Relaxed structures: CaMgNH

The Mg and Ca atoms of CaMgNH were arranged in different patterns on the sites that they share. All patterns used one cell of 16 atoms with 8 of these sites, and the atoms and the lattice relaxed.

CaMgNH (I41md), relaxed in r2SCAN (VASP):
{"group": "I4_1md", "cell": {"a": 4.618, "c": 10.058}, "sites": [["Ca", "4a", 0, 0, 0.5206], ["H", "4a", 0, 0, 0.2574], ["Mg", "4a", 0, 0, 0.9651], ["N", "4a", 0, 0, 0.7568]]}

CaMgNH (C2), relaxed in PBE (VASP):
{"group": "C2", "cell": {"a": 10.24, "b": 6.467, "c": 6.449, "beta": 90.52}, "sites": [["Ca", "4c", 0.0168, 0.746, 0.7408], ["Ca", "4c", 0.2313, 0.4878, 0.9896], ["H", "2a", 0, 0.9941, 0], ["H", "2b", 0, 0.4871, 0.5], ["H", "4c", 0.2231, 0.7385, 0.252], ["Mg", "4c", 0.0415, 0.2603, 0.2636], ["Mg", "4c", 0.2116, 0.0237, 0.5169], ["N", "2a", 0, 0.464, 0], ["N", "2b", 0, 0.0344, 0.5], ["N", "4c", 0.2486, 0.754, 0.719]]}

CaMgNH (Imma), relaxed in r2SCAN (VASP):
{"group": "Imma", "cell": {"a": 4.151, "b": 4.906, "c": 10.599}, "sites": [["Ca", "4e", 0, 0.25, 0.1017], ["H", "4e", 0, 0.25, 0.3343], ["Mg", "4e", 0, 0.25, 0.6704], ["N", "4e", 0, 0.25, 0.8719]]}

CaMgNH (Imma), relaxed in PBE (VASP):
{"group": "Imma", "cell": {"a": 4.178, "b": 4.926, "c": 10.636}, "sites": [["Ca", "4e", 0, 0.25, 0.1019], ["H", "4e", 0, 0.25, 0.3342], ["Mg", "4e", 0, 0.25, 0.6697], ["N", "4e", 0, 0.25, 0.8727]]}
